BaSrTiRuO6 (P4mm)

This crystal was built from Sr2TiRuO6 (P4/mmm; itself made from SrRuO3 by substitution) by replacing 50% of the Sr by Ba in an ordered pattern.

How was it computed?
PBE: plane-wave DFT (VASP), gave the structure
MACE-MPA-0: machine-learned potential, relaxed for itself
r2SCAN: meta-GGA DFT (VASP), at the PBE geometry

Computing times, on virtual CPUs of a shared server
Method | k-points | One run
PBE (VASP) | 8×8×4 | 2.3 min on 6 CPUs
r2SCAN (VASP) | 8×8×4 | 12 min on 4 CPUs
MACE-MPA-0 | n/a | under 1 s on 1 CPU
One run is the wall time to compute the 10-atom cell from scratch, at fixed geometry with those k-points, plus any analysis of its bands, orbitals and charges, which differs between methods.

The density of states is a broadened average over interpolated bands, and can be 20% or more from the value at the Fermi level itself. PBE often misses the gap of magnetic compounds like this one. Bulk BaSrTiRuO6 was computed with parallel spins. At its relaxed geometry under PBE, one antiparallel start ends within 15 meV per magnetic atom, so the true order is left open.

Where are the atoms?
Tetragonal, P4mm (No. 99), with a = 3.976 Å, c = 8.034 Å
O 2c (0, 1/2, 0.008), 1a (0, 0, 0.754), 2c (0, 1/2, 0.490), 1a (0, 0, 0.246)
Ti 1a (0, 0, 0.008)
Ba 1b (1/2, 1/2, 0.752)
Sr 1b (1/2, 1/2, 0.246)
Ru 1a (0, 0, 0.498)

What does the calculation predict?
Property | Method and value
Formation energy (eV/atom) | PBE gives −2.456, MACE-MPA-0 gives −2.577
Spin moment per atom (μB) | PBE gives 0.07, r2SCAN gives 0.20
Volume per atom (Å³) | PBE gives 12.70, MACE-MPA-0 gives 12.90
Density of states within 0.4 eV of E_F (states/eV per atom) | PBE gives 0.35, r2SCAN gives 0.16

It has no band gap in PBE, and the states at the Fermi level are mainly Ru d and O p.

What is known of its stability?
At 0 K, MACE-MPA-0 finds it unstable, with imaginary vibration at the zone centre (down to 85i cm⁻¹).